Computed properties of TiCrO3 (R-3)

The starting structure is that of Cr2O3 (R-3c), with 1/2 of the Cr replaced by Ti in one ordered arrangement.

Method
The geometry is from PBEsol (VASP, 520 eV cutoff) under symmetry constraints. Values from the machine-learned potential MACE-MPA-0 follow a separate relaxation.

Computing times, on virtual CPUs of a shared server
Method | k-points | One run
PBEsol (VASP) | 8×8×8 | 3.4 min on 6 CPUs
MACE-MPA-0 | n/a | under 1 s on 1 CPU
One run is the wall time to compute the 10-atom cell from scratch, at fixed geometry with those k-points, plus any analysis of its bands, orbitals and charges, which differs between methods.

A machine-learned potential finds that this structure, once disturbed, distorts and gains at least 23 meV per atom. The density of states is a broadened average over interpolated bands, and can be 20% or more from the value at the Fermi level itself. PBEsol often misses the gap of magnetic compounds like this one. Bulk TiCrO3 was computed with parallel spins. At its relaxed geometry under PBEsol, one antiparallel start ends about 25 meV per magnetic atom higher, and no other order was tried.

Properties
Property | Method and value
Formation energy (eV/atom) | PBEsol gives −2.508
Spin moment per atom (μB) | PBEsol gives 0.44
Volume per atom (Å³) | PBEsol gives 9.79, MACE-MPA-0 gives 11.10
Density of states at E_F (states/eV per atom) | PBEsol gives 0.36

It has no band gap in PBEsol, and the states at the Fermi level are mainly Ti d and Cr d.

Stability
At 0 K, MACE-MPA-0 finds it unstable, with imaginary vibration at the zone centre (down to 112i cm⁻¹).

Structure
{"space_group": "R-3 (No. 148, hexagonal axes)", "abc_angstrom": [5.01, 5.01, 13.51], "angles": [90, 90, 120], "sites": [["O", "18f", 0.3139, 0.0027, 0.2488], ["Ti", "6c", 0, 0, 0.349], ["Cr", "6c", 0, 0, 0.158]]}